Relaxed structures: Cr2SbTe

Biaxial strain was applied to Cr2SbTe in the (0001) plane. Positive strain is tensile. The atoms and the rest of the lattice relaxed, so that the only stress is the imposed one.

Cr2SbTe (P-6m2), spin-polarized, relaxed in r2SCAN (VASP):
{"group": "P-6m2", "cell": {"a": 4.056, "c": 6.269}, "sites": [["Cr", "2g", 0, 0, 0.2574], ["Sb", "1f", "2/3", "1/3", 0.5], ["Te", "1c", "1/3", "2/3", 0]]}

Cr2SbTe (P-6m2), spin-polarized, relaxed in AM05 (VASP):
{"group": "P-6m2", "cell": {"a": 3.982, "c": 5.761}, "sites": [["Cr", "2g", 0, 0, 0.2525], ["Sb", "1f", "2/3", "1/3", 0.5], ["Te", "1c", "1/3", "2/3", 0]]}

Cr2SbTe (P-6m2), spin-polarized, relaxed in r2SCAN+rVV10 (VASP):
{"group": "P-6m2", "cell": {"a": 4.04, "c": 6.24}, "sites": [["Cr", "2g", 0, 0, 0.257], ["Sb", "1f", "2/3", "1/3", 0.5], ["Te", "1c", "1/3", "2/3", 0]]}

Cr2SbTe (P-6m2), -2.4% biaxial strain in the (0001) plane, spin-polarized, relaxed in r2SCAN (VASP):
{"group": "P-6m2", "cell": {"a": 3.959, "c": 6.414}, "sites": [["Cr", "2g", 0, 0, 0.2575], ["Sb", "1f", "2/3", "1/3", 0.5], ["Te", "1c", "1/3", "2/3", 0]]}

Cr2SbTe (P-6m2), -2.4% biaxial strain in the (0001) plane, spin-polarized, relaxed in PBEsol (Quantum ESPRESSO):
{"group": "P-6m2", "cell": {"a": 3.9, "c": 5.967}, "sites": [["Cr", "2g", 0, 0, 0.2539], ["Sb", "1f", "2/3", "1/3", 0.5], ["Te", "1c", "1/3", "2/3", 0]]}

Cr2SbTe (P-6m2), -2.4% biaxial strain in the (0001) plane, spin-polarized, relaxed in AM05 (VASP):
{"group": "P-6m2", "cell": {"a": 3.886, "c": 5.888}, "sites": [["Cr", "2g", 0, 0, 0.2524], ["Sb", "1f", "2/3", "1/3", 0.5], ["Te", "1c", "1/3", "2/3", 0]]}

Cr2SbTe (P-6m2), -2.4% biaxial strain in the (0001) plane, spin-polarized, relaxed in r2SCAN+rVV10 (VASP):
{"group": "P-6m2", "cell": {"a": 3.943, "c": 6.391}, "sites": [["Cr", "2g", 0, 0, 0.2572], ["Sb", "1f", "2/3", "1/3", 0.5], ["Te", "1c", "1/3", "2/3", 0]]}

Cr2SbTe (P-6m2), -1.2% biaxial strain in the (0001) plane, spin-polarized, relaxed in r2SCAN (VASP):
{"group": "P-6m2", "cell": {"a": 4.007, "c": 6.341}, "sites": [["Cr", "2g", 0, 0, 0.2576], ["Sb", "1f", "2/3", "1/3", 0.5], ["Te", "1c", "1/3", "2/3", 0]]}

Cr2SbTe (P-6m2), -1.2% biaxial strain in the (0001) plane, spin-polarized, relaxed in PBEsol (Quantum ESPRESSO):
{"group": "P-6m2", "cell": {"a": 3.948, "c": 5.884}, "sites": [["Cr", "2g", 0, 0, 0.2538], ["Sb", "1f", "2/3", "1/3", 0.5], ["Te", "1c", "1/3", "2/3", 0]]}

Cr2SbTe (P-6m2), -1.2% biaxial strain in the (0001) plane, spin-polarized, relaxed in AM05 (VASP):
{"group": "P-6m2", "cell": {"a": 3.934, "c": 5.819}, "sites": [["Cr", "2g", 0, 0, 0.2525], ["Sb", "1f", "2/3", "1/3", 0.5], ["Te", "1c", "1/3", "2/3", 0]]}

Cr2SbTe (P-6m2), -1.2% biaxial strain in the (0001) plane, spin-polarized, relaxed in r2SCAN+rVV10 (VASP):
{"group": "P-6m2", "cell": {"a": 3.992, "c": 6.313}, "sites": [["Cr", "2g", 0, 0, 0.2572], ["Sb", "1f", "2/3", "1/3", 0.5], ["Te", "1c", "1/3", "2/3", 0]]}

Cr2SbTe (P-6m2), +1.2% biaxial strain in the (0001) plane, spin-polarized, relaxed in r2SCAN (VASP):
{"group": "P-6m2", "cell": {"a": 4.105, "c": 6.206}, "sites": [["Cr", "2g", 0, 0, 0.2573], ["Sb", "1f", "2/3", "1/3", 0.5], ["Te", "1c", "1/3", "2/3", 0]]}

Cr2SbTe (P-6m2), +1.2% biaxial strain in the (0001) plane, spin-polarized, relaxed in PBEsol (Quantum ESPRESSO):
{"group": "P-6m2", "cell": {"a": 4.044, "c": 5.765}, "sites": [["Cr", "2g", 0, 0, 0.2536], ["Sb", "1f", "2/3", "1/3", 0.5], ["Te", "1c", "1/3", "2/3", 0]]}

Cr2SbTe (P-6m2), +1.2% biaxial strain in the (0001) plane, spin-polarized, relaxed in AM05 (VASP):
{"group": "P-6m2", "cell": {"a": 4.03, "c": 5.715}, "sites": [["Cr", "2g", 0, 0, 0.2526], ["Sb", "1f", "2/3", "1/3", 0.5], ["Te", "1c", "1/3", "2/3", 0]]}

Cr2SbTe (P-6m2), +1.2% biaxial strain in the (0001) plane, spin-polarized, relaxed in r2SCAN+rVV10 (VASP):
{"group": "P-6m2", "cell": {"a": 4.089, "c": 6.177}, "sites": [["Cr", "2g", 0, 0, 0.2569], ["Sb", "1f", "2/3", "1/3", 0.5], ["Te", "1c", "1/3", "2/3", 0]]}

Cr2SbTe (P-6m2), +2.4% biaxial strain in the (0001) plane, spin-polarized, relaxed in r2SCAN (VASP):
{"group": "P-6m2", "cell": {"a": 4.153, "c": 6.15}, "sites": [["Cr", "2g", 0, 0, 0.2571], ["Sb", "1f", "2/3", "1/3", 0.5], ["Te", "1c", "1/3", "2/3", 0]]}

Cr2SbTe (P-6m2), +2.4% biaxial strain in the (0001) plane, spin-polarized, relaxed in PBEsol (Quantum ESPRESSO):
{"group": "P-6m2", "cell": {"a": 4.092, "c": 5.722}, "sites": [["Cr", "2g", 0, 0, 0.2535], ["Sb", "1f", "2/3", "1/3", 0.5], ["Te", "1c", "1/3", "2/3", 0]]}

Cr2SbTe (P-6m2), +2.4% biaxial strain in the (0001) plane, spin-polarized, relaxed in AM05 (VASP):
{"group": "P-6m2", "cell": {"a": 4.078, "c": 5.678}, "sites": [["Cr", "2g", 0, 0, 0.2527], ["Sb", "1f", "2/3", "1/3", 0.5], ["Te", "1c", "1/3", "2/3", 0]]}

Cr2SbTe (P-6m2), +2.4% biaxial strain in the (0001) plane, spin-polarized, relaxed in r2SCAN+rVV10 (VASP):
{"group": "P-6m2", "cell": {"a": 4.137, "c": 6.12}, "sites": [["Cr", "2g", 0, 0, 0.2568], ["Sb", "1f", "2/3", "1/3", 0.5], ["Te", "1c", "1/3", "2/3", 0]]}

Cr2SbTe (P-6m2), +2.4% biaxial strain in the (0001) plane, other dimensions held, spin-polarized, relaxed in r2SCAN (VASP):
{"group": "P-6m2", "cell": {"a": 4.153, "c": 6.269}, "sites": [["Cr", "2g", 0, 0, 0.2579], ["Sb", "1f", "2/3", "1/3", 0.5], ["Te", "1c", "1/3", "2/3", 0]]}

Cr2SbTe (P-6m2), +2.4% biaxial strain in the (0001) plane, other dimensions held, spin-polarized, relaxed in PBEsol (Quantum ESPRESSO):
{"group": "P-6m2", "cell": {"a": 4.092, "c": 5.817}, "sites": [["Cr", "2g", 0, 0, 0.254], ["Sb", "1f", "2/3", "1/3", 0.5], ["Te", "1c", "1/3", "2/3", 0]]}

Cr2SbTe (P-6m2), +2.4% biaxial strain in the (0001) plane, other dimensions held, spin-polarized, relaxed in AM05 (VASP):
{"group": "P-6m2", "cell": {"a": 4.078, "c": 5.761}, "sites": [["Cr", "2g", 0, 0, 0.2531], ["Sb", "1f", "2/3", "1/3", 0.5], ["Te", "1c", "1/3", "2/3", 0]]}

Cr2SbTe (P-6m2), +2.4% biaxial strain in the (0001) plane, other dimensions held, spin-polarized, relaxed in r2SCAN+rVV10 (VASP):
{"group": "P-6m2", "cell": {"a": 4.137, "c": 6.241}, "sites": [["Cr", "2g", 0, 0, 0.2576], ["Sb", "1f", "2/3", "1/3", 0.5], ["Te", "1c", "1/3", "2/3", 0]]}
